Relaxed structures: Ti2WCu

In Ti2WCu, every Ti atom was replaced by Ni or Hf. Each began in the structure of Ti2WCu, and the atoms and the lattice relaxed within its symmetry.

Ti2WCu (P4/mmm), relaxed in LDA (Quantum ESPRESSO):
{"group": "P4/mmm", "cell": {"a": 3.131, "c": 5.856}, "sites": [["Cu", "1d", 0.5, 0.5, 0.5], ["Ti", "2g", 0, 0, 0.248], ["W", "1c", 0.5, 0.5, 0]]}

Ti2WCu (P4/mmm), relaxed in rMS-RPBEl (VASP):
{"group": "P4/mmm", "cell": {"a": 3.181, "c": 6.033}, "sites": [["Cu", "1d", 0.5, 0.5, 0.5], ["Ti", "2g", 0, 0, 0.2463], ["W", "1c", 0.5, 0.5, 0]]}

Ti2WCu (P4/mmm), relaxed in SCAN (VASP):
{"group": "P4/mmm", "cell": {"a": 3.162, "c": 5.966}, "sites": [["Cu", "1d", 0.5, 0.5, 0.5], ["Ti", "2g", 0, 0, 0.2465], ["W", "1c", 0.5, 0.5, 0]]}

Ti2WCu (P4/mmm), relaxed in vdW-DF-C09 (SIESTA):
{"group": "P4/mmm", "cell": {"a": 3.16, "c": 5.972}, "sites": [["Cu", "1d", 0.5, 0.5, 0.5], ["Ti", "2g", 0, 0, 0.2477], ["W", "1c", 0.5, 0.5, 0]]}

Ni2WCu (P4/mmm), relaxed in r2SCAN (VASP):
{"group": "P4/mmm", "cell": {"a": 2.663, "c": 6.801}, "sites": [["Cu", "1d", 0.5, 0.5, 0.5], ["Ni", "2g", 0, 0, 0.2634], ["W", "1c", 0.5, 0.5, 0]]}

Ni2WCu (P4/mmm), relaxed in PBEsol (VASP):
{"group": "P4/mmm", "cell": {"a": 2.652, "c": 6.783}, "sites": [["Cu", "1d", 0.5, 0.5, 0.5], ["Ni", "2g", 0, 0, 0.2626], ["W", "1c", 0.5, 0.5, 0]]}

Ni2WCu (P4/mmm), relaxed in LDA (Quantum ESPRESSO):
{"group": "P4/mmm", "cell": {"a": 2.631, "c": 6.683}, "sites": [["Cu", "1d", 0.5, 0.5, 0.5], ["Ni", "2g", 0, 0, 0.2643], ["W", "1c", 0.5, 0.5, 0]]}

Ni2WCu (P4/mmm), relaxed in rMS-RPBEl (VASP):
{"group": "P4/mmm", "cell": {"a": 2.655, "c": 6.841}, "sites": [["Cu", "1d", 0.5, 0.5, 0.5], ["Ni", "2g", 0, 0, 0.2619], ["W", "1c", 0.5, 0.5, 0]]}

Ni2WCu (P4/mmm), relaxed in SCAN (VASP):
{"group": "P4/mmm", "cell": {"a": 2.627, "c": 6.837}, "sites": [["Cu", "1d", 0.5, 0.5, 0.5], ["Ni", "2g", 0, 0, 0.262], ["W", "1c", 0.5, 0.5, 0]]}

Ni2WCu (P4/mmm), relaxed in vdW-DF-C09 (SIESTA):
{"group": "P4/mmm", "cell": {"a": 2.66, "c": 6.787}, "sites": [["Cu", "1d", 0.5, 0.5, 0.5], ["Ni", "2g", 0, 0, 0.2631], ["W", "1c", 0.5, 0.5, 0]]}

Hf2WCu (P4/mmm), relaxed in PBEsol (VASP):
{"group": "P4/mmm", "cell": {"a": 3.302, "c": 6.313}, "sites": [["Cu", "1d", 0.5, 0.5, 0.5], ["Hf", "2g", 0, 0, 0.2478], ["W", "1c", 0.5, 0.5, 0]]}

Hf2WCu (P4/mmm), relaxed in LDA (Quantum ESPRESSO):
{"group": "P4/mmm", "cell": {"a": 3.278, "c": 6.214}, "sites": [["Cu", "1d", 0.5, 0.5, 0.5], ["Hf", "2g", 0, 0, 0.2492], ["W", "1c", 0.5, 0.5, 0]]}

Hf2WCu (P4/mmm), relaxed in rMS-RPBEl (VASP):
{"group": "P4/mmm", "cell": {"a": 3.316, "c": 6.361}, "sites": [["Cu", "1d", 0.5, 0.5, 0.5], ["Hf", "2g", 0, 0, 0.2467], ["W", "1c", 0.5, 0.5, 0]]}

Hf2WCu (P4/mmm), relaxed in vdW-DF-C09 (SIESTA):
{"group": "P4/mmm", "cell": {"a": 3.304, "c": 6.335}, "sites": [["Cu", "1d", 0.5, 0.5, 0.5], ["Hf", "2g", 0, 0, 0.2487], ["W", "1c", 0.5, 0.5, 0]]}

Hf2WCu (P4/mmm), held on the lattice of Ti2WCu, relaxed in r2SCAN (VASP):
{"group": "P4/mmm", "cell": {"a": 3.18, "c": 6.029}, "sites": [["Cu", "1d", 0.5, 0.5, 0.5], ["Hf", "2g", 0, 0, 0.2546], ["W", "1c", 0.5, 0.5, 0]]}

Hf2WCu (P4/mmm), held on the lattice of Ti2WCu, relaxed in PBEsol (VASP):
{"group": "P4/mmm", "cell": {"a": 3.16, "c": 5.948}, "sites": [["Cu", "1d", 0.5, 0.5, 0.5], ["Hf", "2g", 0, 0, 0.2549], ["W", "1c", 0.5, 0.5, 0]]}

Hf2WCu (P4/mmm), held on the lattice of Ti2WCu, relaxed in LDA (Quantum ESPRESSO):
{"group": "P4/mmm", "cell": {"a": 3.131, "c": 5.856}, "sites": [["Cu", "1d", 0.5, 0.5, 0.5], ["Hf", "2g", 0, 0, 0.256], ["W", "1c", 0.5, 0.5, 0]]}

Hf2WCu (P4/mmm), held on the lattice of Ti2WCu, relaxed in rMS-RPBEl (VASP):
{"group": "P4/mmm", "cell": {"a": 3.18, "c": 6.033}, "sites": [["Cu", "1d", 0.5, 0.5, 0.5], ["Hf", "2g", 0, 0, 0.2537], ["W", "1c", 0.5, 0.5, 0]]}

Hf2WCu (P4/mmm), held on the lattice of Ti2WCu, relaxed in vdW-DF-C09 (SIESTA):
{"group": "P4/mmm", "cell": {"a": 3.16, "c": 5.97}, "sites": [["Cu", "1d", 0.5, 0.5, 0.5], ["Hf", "2g", 0, 0, 0.2552], ["W", "1c", 0.5, 0.5, 0]]}
